Relaxed structures: GeSi5

In GeSi5, one Si atom in 25 (next to 2 Ge and 2 Si) was replaced by Mg, P or Ga. All runs used one cell of 30 atoms, in which the atoms and the lattice relaxed.

Mg substituting for Si (next to 2 Ge and 2 Si) in GeSi5 (Imm2), 1 in 25, spin-polarized, relaxed in PBE (Quantum ESPRESSO):
30
Lattice="-5.8578 5.8513 -2.7842 -5.8578 -5.8513 -2.7842 -7.8193 0 5.5876" pbc="T T T"
Si -9.789 0 -4.238
Si -7.787 -3.922 -2.804
Ge -15.608 0 -2.77
Ge -11.71 0 -2.761
Ge -7.855 0 -2.802
Si -7.787 3.922 -2.804
Si -11.748 -2 -1.369
Si -7.806 -2.003 -1.418
Si -11.748 2 -1.369
Si -7.806 2.003 -1.418
Si -3.927 -1.972 -1.32
Si -3.927 1.972 -1.32
Si -9.762 -2.129 -0.126
Si -9.762 2.129 -0.126
Si -13.672 -1.95 0.034
Si -5.9 -1.956 0.004
Si -13.672 1.95 0.034
Si -5.9 1.956 0.004
Mg -9.769 0 1.328
Si -13.642 -3.866 1.441
Si -9.767 -3.871 1.445
Si -13.691 0 1.399
Si -5.849 0 1.356
Si -1.932 0 1.365
Si -13.642 3.866 1.441
Si -9.767 3.871 1.445
Si -11.717 -3.866 2.829
Si -11.717 3.866 2.829
Ge -11.803 0 2.899
Ge -7.697 0 2.887

P substituting for Si (next to 2 Ge and 2 Si) in GeSi5 (Imm2), 1 in 25, relaxed in PBE (Quantum ESPRESSO):
30
Lattice="-5.8332 5.8534 -2.7387 -5.8332 -5.8534 -2.7387 -7.7706 0 5.4625" pbc="T T T"
Si -9.712 0 -4.153
Ge -11.669 0 -2.752
Si -7.792 -3.886 -2.724
Ge -7.759 0 -2.731
Si -7.792 3.886 -2.724
Si -11.659 -1.969 -1.354
Si -3.873 -2.006 -1.362
Si -11.659 1.969 -1.354
Si -3.873 2.006 -1.362
Si -7.764 -1.972 -1.333
Si -7.764 1.972 -1.333
Si -13.608 -1.959 -0.018
Si -5.81 -1.961 -0.003
Si -9.718 -1.948 0.006
Si -9.718 1.948 0.006
Si -13.608 1.959 -0.018
Si -5.81 1.961 -0.003
Si -13.602 0 1.282
P -9.717 0 1.305
Si -5.831 0 1.295
Si -1.955 0 1.313
Si -13.627 -3.852 1.381
Si -9.721 -3.864 1.387
Si -13.627 3.852 1.381
Si -9.721 3.864 1.387
Si -11.668 -3.914 2.714
Ge -11.677 0 2.734
Ge -7.762 0 2.744
Ge -3.897 0 2.732
Si -11.668 3.914 2.714

Ga substituting for Si (next to 2 Ge and 2 Si) in GeSi5 (Imm2), 1 in 25, relaxed in PBE (Quantum ESPRESSO):
30
Lattice="-5.8482 5.8436 -2.7731 -5.8482 -5.8436 -2.7731 -7.7877 0 5.5253" pbc="T T T"
Si -9.755 0 -4.212
Si -7.784 -3.902 -2.787
Ge -15.581 0 -2.779
Ge -11.69 0 -2.765
Ge -7.819 0 -2.78
Si -7.784 3.902 -2.787
Si -11.695 -1.994 -1.377
Si -7.802 -1.99 -1.388
Si -11.695 1.994 -1.377
Si -7.802 1.99 -1.388
Si -3.905 -1.967 -1.347
Si -3.905 1.967 -1.347
Si -13.64 -1.955 -0.008
Si -9.748 -1.989 -0.042
Si -5.869 -1.948 -0.008
Si -5.869 1.948 -0.008
Si -13.64 1.955 -0.008
Si -9.748 1.989 -0.042
Si -13.643 0 1.34
Ga -9.733 0 1.313
Si -5.837 0 1.346
Si -1.933 0 1.345
Si -13.612 -3.87 1.392
Si -9.736 -3.864 1.392
Si -13.612 3.87 1.392
Si -9.736 3.864 1.392
Si -11.681 -3.874 2.766
Ge -11.706 0 2.773
Ge -7.777 0 2.775
Si -11.681 3.874 2.766
